Relaxed structures: GaAl3N4

Hydrostatic pressure was applied to GaAl3N4. The atoms and the lattice relaxed at each pressure.

GaAl3N4 (P-43m), at 5 GPa, relaxed in r2SCAN (VASP):
{"group": "P-43m", "cell": {"a": 4.367}, "sites": [["Al", "3c", 0, 0.5, 0.5], ["Ga", "1a", 0, 0, 0], ["N", "4e", 0.256, 0.256, 0.256]]}

GaAl3N4 (P-43m), at 5 GPa, relaxed in PBEsol (Quantum ESPRESSO):
{"group": "P-43m", "cell": {"a": 4.374}, "sites": [["Al", "3c", 0, 0.5, 0.5], ["Ga", "1a", 0, 0, 0], ["N", "4e", 0.2553, 0.2553, 0.2553]]}

GaAl3N4 (P-43m), at 10 GPa, relaxed in r2SCAN (VASP):
{"group": "P-43m", "cell": {"a": 4.337}, "sites": [["Al", "3c", 0, 0.5, 0.5], ["Ga", "1a", 0, 0, 0], ["N", "4e", 0.256, 0.256, 0.256]]}

GaAl3N4 (P-43m), at 10 GPa, relaxed in PBEsol (Quantum ESPRESSO):
{"group": "P-43m", "cell": {"a": 4.342}, "sites": [["Al", "3c", 0, 0.5, 0.5], ["Ga", "1a", 0, 0, 0], ["N", "4e", 0.2554, 0.2554, 0.2554]]}

GaAl3N4 (P-43m), at 20 GPa, relaxed in r2SCAN (VASP):
{"group": "P-43m", "cell": {"a": 4.283}, "sites": [["Al", "3c", 0, 0.5, 0.5], ["Ga", "1a", 0, 0, 0], ["N", "4e", 0.256, 0.256, 0.256]]}

GaAl3N4 (P-43m), at 20 GPa, relaxed in PBEsol (Quantum ESPRESSO):
{"group": "P-43m", "cell": {"a": 4.286}, "sites": [["Al", "3c", 0, 0.5, 0.5], ["Ga", "1a", 0, 0, 0], ["N", "4e", 0.2554, 0.2554, 0.2554]]}
